Orthorhombic HfVNi4Si4 from first principles

This crystal was modelled from HfNi2Si2 (I4/mmm) by making a 1 + 1 superlattice of Hf and Zr (110) planes, then replacing Zr by V.

How was it computed?
r2SCAN: meta-GGA DFT (VASP), gave the structure
HSE06: hybrid DFT (VASP), at the r2SCAN geometry
PBEsol: plane-wave DFT (VASP), relaxed for itself
MACE-MPA-0: machine-learned potential, relaxed for itself

Computing times, on virtual CPUs of a shared Intel Xeon server
Method | k-points | One run
r2SCAN (VASP) | 6×6×6 | not given
r2SCAN (GPAW) | 6×6×6 | 5.2 min on 8 CPUs
PBEsol (VASP) | 6×6×6 | not given
SCAN (GPAW) | 6×6×6 | 6.1 min on 8 CPUs
HSE03 (VASP) | 6×6×6 | not given
HSE06 (VASP) | 6×6×6 | not given
MACE-MPA-0 | n/a | under 1 s on 1 CPU
One run is the wall time to compute the 10-atom cell from scratch, at fixed geometry with those k-points, plus any analysis of its bands, orbitals and charges, which differs between methods. HSE03 (VASP) takes its exact exchange from every second k-point along each axis. HSE06 (VASP) takes its exact exchange from every second k-point along each axis.

The properties listed below are for a state with no moment on Ni. HSE06 tends to make a metal's bands too wide and its moments too large, so a GGA is often nearer to measurement. The density of states is a broadened average over interpolated bands, and can be 20% or more from the value at the Fermi level itself. A review of the runs doubts the formation energy, density of states and volume per atom from r2SCAN (VASP), as a missing or small moment may come from starting with too little spin, or none.

Where are the atoms?
The crystal is orthorhombic, Cmmm (No. 65), with a = 5.101 Å, b = 9.858 Å, c = 5.094 Å. Its sites are Si 4i (0, 0.385, 0), 4j (0, 0.116, 1/2); Ni 8m (1/4, 1/4, 0.249); V 2a (0, 0, 0); Hf 2c (0, 1/2, 1/2).

What does the calculation predict?
Property | r2SCAN | HSE06 | PBEsol | MACE-MPA-0
Formation energy (eV/atom) | −0.563 | n/a | −0.622 | −0.593
Volume per atom (Å³) | 12.81 | n/a | 12.72 | 13.10
Bulk modulus (GPa) | n/a | n/a | n/a | 155
Density of states at E_F (states/eV per atom) | 0.64 | 0.26 | 0.67 | n/a

It has no band gap in r2SCAN, and the states at the Fermi level are mainly Ni d and V d. It has none in HSE03 or HSE06 either.

What is known of its stability?
At 0 K, MACE-MPA-0 finds no imaginary vibration in a supercell of 80 atoms.